Relaxed structures: Mg2ZnO3

One point defect at a time was put into Mg2ZnO3: O vacancy (site 2 of 3); O vacancy (site 3 of 3); Zn vacancy. The perfect cell has 36 atoms. Its lattice was held, and the atoms relaxed.

Mg2ZnO3 (Cc), relaxed in PBEsol (VASP):
{"group": "Cc", "cell": {"a": 9.794, "b": 5.655, "c": 6.099, "beta": 122.63}, "sites": [["Mg", "4a", 0.0867, 0.4174, 0.506], ["Mg", "4a", 0.2536, 0.0865, 0.0098], ["O", "4a", 0.0504, 0.0824, 0.4004], ["O", "4a", 0.2133, 0.4166, 0.8903], ["O", "4a", 0.3818, 0.0815, 0.3963], ["Zn", "4a", 0.4189, 0.4163, 0.5109]]}

A neutral O vacancy (site 2 of 3) in Mg2ZnO3 (Cc), 36-atom cell, relaxed in PBEsol (VASP):
35
Lattice="-3.2763 0 5.1441 6.5176 0 5.1212 -4.897 8.4831 0.0115" pbc="T T T"
O -0.824 0.456 2.026
O -4.078 6.129 2.023
O -2.455 3.299 2.061
Mg -0.804 2.345 2.576
Zn -2.462 5.191 2.642
Mg -4.091 8.003 2.613
O -4.105 2.329 4.635
O -0.823 2.352 4.562
O 2.443 2.385 4.609
O -5.711 5.191 4.605
O 0.813 5.191 4.604
O -4.081 8.037 4.615
O -2.435 5.204 4.65
O -7.393 8.032 4.656
Zn 5.457 0.339 5.101
Mg 2.464 0.503 5.141
Mg -0.847 0.49 5.188
Mg -2.453 3.276 5.163
Zn 0.785 3.297 5.193
Mg 4.081 3.315 5.193
Zn -4.094 6.139 5.211
Mg -0.792 6.138 5.213
Mg 2.453 6.135 5.167
O 2.452 0.485 7.102
O -2.462 3.3 7.139
O -0.816 0.459 7.193
O 0.814 3.297 7.192
O -4.083 6.14 7.227
O -0.825 6.114 7.187
Mg -4.048 8.037 7.707
Mg 2.44 2.337 7.774
Zn -0.84 2.37 7.756
Mg -2.454 5.161 7.764
Mg 0.827 5.188 7.75
Zn -0.836 8.018 7.78

A neutral O vacancy (site 3 of 3) in Mg2ZnO3 (Cc), 36-atom cell, relaxed in PBEsol (VASP):
35
Lattice="-3.2763 0 5.1441 6.5176 0 5.1212 -4.897 8.4831 0.0115" pbc="T T T"
O -0.832 0.469 2.049
O -2.474 3.284 2.011
O -4.09 6.135 2.004
Mg -0.809 2.363 2.592
Zn -2.479 5.185 2.624
Mg -4.106 7.999 2.643
O -4.091 2.377 4.614
O -0.796 2.369 4.56
O -5.724 5.191 4.551
O -2.461 5.188 4.62
O 0.812 5.16 4.621
O -7.351 8.033 4.645
O -4.124 8.024 4.636
O -0.832 8.012 4.569
Mg 2.432 0.44 5.139
Zn 0.965 3.183 5.093
Mg 2.452 6.127 5.147
Mg -0.836 0.528 5.236
Zn 5.685 0.476 5.181
Mg -2.409 3.295 5.183
Mg 4.089 3.35 5.161
Zn -4.108 6.121 5.202
Mg -0.819 6.128 5.184
O 2.429 0.484 7.106
O -2.462 3.299 7.146
O -0.858 0.505 7.236
O 0.772 3.254 7.157
O -4.099 6.125 7.205
O -0.848 6.123 7.17
Mg 0.802 5.164 7.681
Mg -4.095 8.031 7.734
Mg 2.414 2.342 7.75
Mg -2.466 5.16 7.773
Zn -0.851 8.013 7.763
Zn -0.881 2.396 7.987

A neutral Zn vacancy in Mg2ZnO3 (Cc), 36-atom cell, spin-polarized, relaxed in PBEsol (VASP):
35
Lattice="-3.2763 0 5.1441 6.5176 0 5.1212 -4.897 8.4831 0.0115" pbc="T T T"
O -0.826 0.455 2.038
O -4.085 6.131 2.019
O -2.411 3.299 2.057
Mg -0.786 2.331 2.605
Zn -2.466 5.189 2.611
Mg -4.111 7.99 2.652
O -4.104 2.353 4.545
O -0.824 2.357 4.563
O -5.725 5.187 4.592
O -2.462 5.209 4.604
O 0.793 5.203 4.611
O -7.349 8.024 4.634
O -4.118 8.024 4.625
O -0.822 8.008 4.589
O 2.406 2.39 4.925
Mg 2.44 0.446 5.147
Mg -2.455 3.296 5.115
Mg -0.831 0.512 5.233
Zn 5.692 0.482 5.163
Zn 0.749 3.309 5.198
Mg 4.107 3.325 5.184
Zn -4.103 6.136 5.206
Mg -0.833 6.147 5.2
Mg 2.452 6.129 5.172
O -2.634 3.401 7.042
O 2.446 0.424 7.131
O 0.937 3.374 7.107
O -0.842 0.28 7.16
O -4.09 6.116 7.198
O -0.832 6.117 7.182
Mg 2.461 2.307 7.673
Mg 0.814 5.209 7.745
Mg -2.448 5.17 7.776
Mg -4.066 8.01 7.767
Zn -0.836 8.004 7.763
